Computed properties of ScZrRuGa (P4mm)

The starting structure is a calculated one from the Alexandria database (agm005210266).

Method
We optimised the atoms and lattice with plane-wave r2SCAN in our DFT code, keeping the symmetry. We then ran the hybrid HSE06 (our DFT code) on the result. For comparison we relaxed it with PBEsol (our DFT code) and the machine-learned potential PET-OMAD-S.

Computing times, on virtual CPUs of a shared AMD EPYC server
Method | k-points | One run
r2SCAN (our DFT code) | 11×11×5 | 40 s on 1 CPU
r2SCAN (GPAW) | 11×11×5 | not given
PBEsol (our DFT code) | 11×11×5 | 26 s on 1 CPU
OFR2 (VASP) | 11×11×5 | not given
r2SCAN+SOC (our DFT code) | 11×11×5 | 76 s on 1 CPU
HSE06 (our DFT code) | 10×10×5 | 48 s on 4 CPUs
PET-OMAD-S | n/a | under 1 s on 1 CPU
One run is the wall time to compute the 4-atom cell from scratch, at fixed geometry with those k-points, plus any analysis of its bands, orbitals and charges, which differs between methods.

The Fermi velocity is from interpolated bands, which at times puts it 10 to 20% too low. HSE06 tends to make a metal's bands too wide and its moments too large, so a GGA is often nearer to measurement. The density of states is a broadened average over interpolated bands, and can be 20% or more from the value at the Fermi level itself.

Structure
Tetragonal, P4mm (No. 99), with a = 3.275 Å, c = 6.628 Å
Sc 1a (0, 0, 0.998)
Ga 1b (1/2, 1/2, 0.741)
Zr 1a (0, 0, 0.473)
Ru 1b (1/2, 1/2, 0.235)

Properties
Property | Method and value
Formation energy (eV/atom) | r2SCAN gives −0.686, PBEsol gives −0.631, PET-OMAD-S gives −0.607
Volume per atom (Å³) | r2SCAN gives 17.78, PBEsol gives 17.33, PET-OMAD-S gives 17.34
Bulk modulus (GPa) | PBEsol gives 130, PET-OMAD-S gives 120
Density of states at E_F (states/eV per atom) | r2SCAN gives 0.30, HSE06 gives 0.20, PBEsol gives 0.36
Shear modulus (GPa) | PBEsol gives 60, PET-OMAD-S gives 54
Debye temperature from elasticity (K) | PBEsol gives 366, PET-OMAD-S gives 348
Highest phonon at Γ (cm⁻¹) | PBEsol gives 277, PET-OMAD-S gives 270
Mean Fermi velocity (10⁵ m/s) | r2SCAN gives 3.5, HSE06 gives 4.2, PBEsol gives 3.1

It has no band gap in r2SCAN, and the states at the Fermi level are mainly Zr d and Ru d. It has none in HSE06 either.

Stability
At 0 K, PBEsol finds no imaginary vibration at the zone centre.